Computed properties of Sc4InBN6 (P3m1)

Sc4InBN6 was built from Ga4AlBN6 (P3m1; itself made from GaN by substitution) by replacing Ga by Sc, then replacing Al by In.

Method
r2SCAN: meta-GGA DFT (our DFT code), gave the structure
HSE03: hybrid DFT (our DFT code), at the r2SCAN geometry
PBEsol: plane-wave DFT (our DFT code), relaxed for itself

Computing times, on virtual CPUs of a shared Intel Xeon (Granite Rapids) server
Method | k-points | One run
r2SCAN (our DFT code) | 9×9×2 | 98 s on 1 CPU
r2SCAN (VASP) | 9×9×2 | not given
PBEsol (our DFT code) | 9×9×2 | 45 s on 1 CPU
HSE03 (our DFT code) | 5×5×1 | 1.9 min on 1 CPU
One run is the wall time to compute the 12-atom cell from scratch, at fixed geometry with those k-points, plus any analysis of its bands, orbitals and charges, which differs between methods.

A machine-learned potential finds that this structure, once disturbed, distorts and gains at least 182 meV per atom.

Structure
The crystal is trigonal, P3m1 (No. 156), with a = 3.458 Å, c = 15.515 Å. Its sites are B 1b (1/3, 2/3, 0.5201); N 1b (1/3, 2/3, 0.3131), 1a (0, 0, 0.1243), 1b (1/3, 2/3, 0.6111), 1a (0, 0, 0.4897), 1b (1/3, 2/3, 0.9484), 1a (0, 0, 0.7751); In 1b (1/3, 2/3, 0.1728); Sc 1a (0, 0, 0.3533), 1a (0, 0, 0.6394), 1b (1/3, 2/3, 0.8141), 1a (0, 0, 0.9887).

Properties
Band gap (eV): r2SCAN gives 1.10, HSE03 gives 1.55, PBEsol gives 0.99
Formation energy (eV/atom): r2SCAN gives −1.207, PBEsol gives −1.096
Volume per atom (Å³): r2SCAN gives 13.39, PBEsol gives 13.16
Harmonic-mean electron mass (m_e): r2SCAN gives 0.316, PBEsol gives 0.336

In r2SCAN the gap is direct; the valence edge is mainly N p; the conduction edge is mainly B s, B p and N s. mBJ in the program VASP has no result, as it failed a test of convergence.

Stability
At 0 K, the machine-learned potential MACE-MPA-0 finds it unstable, with imaginary vibration at the zone centre (down to 305i cm⁻¹).